Monoclinic CoPd2PtGe8 from first principles

CoPd2PtGe8 was derived from Co3NiGe8 (C2; itself made from CoGe2 by substitution) by replacing 66.7% of the Co by Pd in an ordered pattern, then replacing Ni by Pt.

VASP relaxed the cell in r2SCAN, with PBE PAW potentials (Co, Ge_d, Pd, Pt), a 500 eV cutoff, Gaussian smearing of 0.1 eV. That geometry also served for the hybrid HSE06 (VASP). A copy was also relaxed with PBEsol (GPAW) and the machine-learned potential PET-OMat-S.

Computing times, on virtual CPUs of a shared Intel Xeon server
Method | k-points | One run
r2SCAN (VASP) | 6×6×6 | not given
r2SCAN (GPAW) | 6×6×6 | 6.3 min on 8 CPUs
PBEsol (GPAW) | 6×6×6 | 2.4 min on 8 CPUs
MS-B86bl (VASP) | 6×6×6 | not given
HSE06 (VASP) | 6×6×6 | not given
PET-OMat-S | n/a | under 1 s on 1 CPU
One run is the wall time to compute the 12-atom cell from scratch, at fixed geometry with those k-points, plus any analysis of its bands, orbitals and charges, which differs between methods. HSE06 (VASP) takes its exact exchange from every second k-point along each axis.

The properties listed below are for a state with no moment on Co. HSE06 tends to make a metal's bands too wide and its moments too large, so a GGA is often nearer to measurement. The density of states is a broadened average over interpolated bands, and can be 20% or more from the value at the Fermi level itself.

Formation energy (eV/atom): r2SCAN gives −0.142, PBEsol gives −0.290, PET-OMat-S gives −0.212
Volume per atom (Å³): r2SCAN gives 16.53, PBEsol gives 16.33, PET-OMat-S gives 17.11
Bulk modulus (GPa): PET-OMat-S gives 109
Density of states within 0.4 eV of E_F (states/eV per atom): r2SCAN gives 0.32, HSE06 gives 0.26, PBEsol gives 0.34

It has no band gap in r2SCAN. It has none in HSE06 either.

At 0 K, PET-OMat-S finds no imaginary vibration at the zone centre.

The crystal is monoclinic, C2 (No. 5), with a = 5.907 Å, b = 11.426 Å, c = 5.878 Å, β = 90.1°. Its sites are Pd 2a (0, 0.6210, 0), 2b (0, 0.8776, 1/2); Co 2a (0, 0.3882, 0); Pt 2b (0, 0.1171, 1/2); Ge 4c (0.143, 0.4928, 0.659), 4c (0.341, 0.4931, 0.144), 4c (0.241, 0.2557, 0.239), 4c (0.233, 0.2565, 0.761).